Relaxed structures: HfZrPd2Cu2Al2

In HfZrPd2Cu2Al2, one Al atom in 8 (site 1 of 2) was replaced by Si, Zn or Ga. All runs used one cell of 32 atoms, in which the atoms and the lattice relaxed.

HfZrPd2Cu2Al2 (P-4m2), relaxed in PBEsol:
{"group": "P-4m2", "cell": {"a": 4.43, "c": 6.291}, "sites": [["Al", "1b", 0.5, 0.5, 0], ["Al", "1d", 0, 0, 0.5], ["Cu", "2g", 0, 0.5, 0.7543], ["Hf", "1a", 0, 0, 0], ["Pd", "2g", 0, 0.5, 0.2463], ["Zr", "1c", 0.5, 0.5, 0.5]]}

Si substituting for Al (site 1 of 2) in HfZrPd2Cu2Al2 (P-4m2), 1 in 8, relaxed in r2SCAN:
{"group": "I-4m2", "cell": {"a": 8.9, "c": 12.599}, "sites": [["Al", "2b", 0, 0, 0.5], ["Al", "4f", 0, 0.5, 0.5003], ["Al", "8h", 0.2498, 0.2502, 0.75], ["Cu", "8i", 0, 0.2478, 0.6219], ["Cu", "8i", 0, 0.2521, 0.1233], ["Hf", "8g", 0.2492, 0.2492, 0], ["Pd", "8i", 0, 0.2478, 0.8785], ["Pd", "8i", 0, 0.2485, 0.3776], ["Si", "2a", 0, 0, 0], ["Zr", "2c", 0, 0.5, 0.25], ["Zr", "2d", 0, 0.5, 0.75], ["Zr", "4e", 0, 0, 0.2483]]}

Si substituting for Al (site 1 of 2) in HfZrPd2Cu2Al2 (P-4m2), 1 in 8, relaxed in PBEsol:
{"group": "I-4m2", "cell": {"a": 8.856, "c": 12.533}, "sites": [["Al", "2b", 0, 0, 0.5], ["Al", "4f", 0, 0.5, 0.5003], ["Al", "8h", 0.2497, 0.2503, 0.75], ["Cu", "8i", 0, 0.2478, 0.6222], ["Cu", "8i", 0, 0.2519, 0.1234], ["Hf", "8g", 0.2492, 0.2492, 0], ["Pd", "8i", 0, 0.2475, 0.8783], ["Pd", "8i", 0, 0.2486, 0.3772], ["Si", "2a", 0, 0, 0], ["Zr", "2c", 0, 0.5, 0.25], ["Zr", "2d", 0, 0.5, 0.75], ["Zr", "4e", 0, 0, 0.2483]]}

Zn substituting for Al (site 1 of 2) in HfZrPd2Cu2Al2 (P-4m2), 1 in 8, relaxed in r2SCAN:
{"group": "I-4m2", "cell": {"a": 8.902, "c": 12.632}, "sites": [["Al", "2b", 0, 0, 0.5], ["Al", "4f", 0, 0.5, 0.0004], ["Al", "8h", 0.2496, 0.2504, 0.25], ["Cu", "8i", 0, 0.2481, 0.6218], ["Cu", "8i", 0, 0.2512, 0.1233], ["Hf", "8g", 0.2482, 0.2482, 0], ["Pd", "8i", 0, 0.2487, 0.3778], ["Pd", "8i", 0, 0.2543, 0.875], ["Zn", "2a", 0, 0, 0], ["Zr", "2c", 0, 0.5, 0.25], ["Zr", "2d", 0, 0.5, 0.75], ["Zr", "4e", 0, 0, 0.2482]]}

Zn substituting for Al (site 1 of 2) in HfZrPd2Cu2Al2 (P-4m2), 1 in 8, relaxed in PBEsol:
{"group": "I-4m2", "cell": {"a": 8.856, "c": 12.569}, "sites": [["Al", "2b", 0, 0, 0.5], ["Al", "4f", 0, 0.5, 0.0004], ["Al", "8h", 0.2496, 0.2504, 0.25], ["Cu", "8i", 0, 0.2481, 0.622], ["Cu", "8i", 0, 0.2508, 0.1235], ["Hf", "8g", 0.2481, 0.2481, 0], ["Pd", "8i", 0, 0.2488, 0.3775], ["Pd", "8i", 0, 0.2541, 0.8748], ["Zn", "2a", 0, 0, 0], ["Zr", "2c", 0, 0.5, 0.25], ["Zr", "2d", 0, 0.5, 0.75], ["Zr", "4e", 0, 0, 0.2482]]}

Ga substituting for Al (site 1 of 2) in HfZrPd2Cu2Al2 (P-4m2), 1 in 8, relaxed in r2SCAN:
{"group": "I-4m2", "cell": {"a": 8.907, "c": 12.63}, "sites": [["Al", "2b", 0, 0, 0.5], ["Al", "4f", 0, 0.5, 0.0002], ["Al", "8h", 0.2498, 0.2502, 0.25], ["Cu", "8i", 0, 0.2482, 0.622], ["Cu", "8i", 0, 0.253, 0.1239], ["Ga", "2a", 0, 0, 0], ["Hf", "8g", 0.2486, 0.2486, 0], ["Pd", "8i", 0, 0.2485, 0.3777], ["Pd", "8i", 0, 0.2535, 0.8756], ["Zr", "2c", 0, 0.5, 0.25], ["Zr", "2d", 0, 0.5, 0.75], ["Zr", "4e", 0, 0, 0.2482]]}

Ga substituting for Al (site 1 of 2) in HfZrPd2Cu2Al2 (P-4m2), 1 in 8, relaxed in PBEsol:
{"group": "I-4m2", "cell": {"a": 8.861, "c": 12.565}, "sites": [["Al", "2b", 0, 0, 0.5], ["Al", "4f", 0, 0.5, 0.0002], ["Al", "8h", 0.2498, 0.2502, 0.25], ["Cu", "8i", 0, 0.2482, 0.6222], ["Cu", "8i", 0, 0.2527, 0.1241], ["Ga", "2a", 0, 0, 0], ["Hf", "8g", 0.2486, 0.2486, 0], ["Pd", "8i", 0, 0.2486, 0.3774], ["Pd", "8i", 0, 0.2531, 0.8754], ["Zr", "2c", 0, 0.5, 0.25], ["Zr", "2d", 0, 0.5, 0.75], ["Zr", "4e", 0, 0, 0.2483]]}
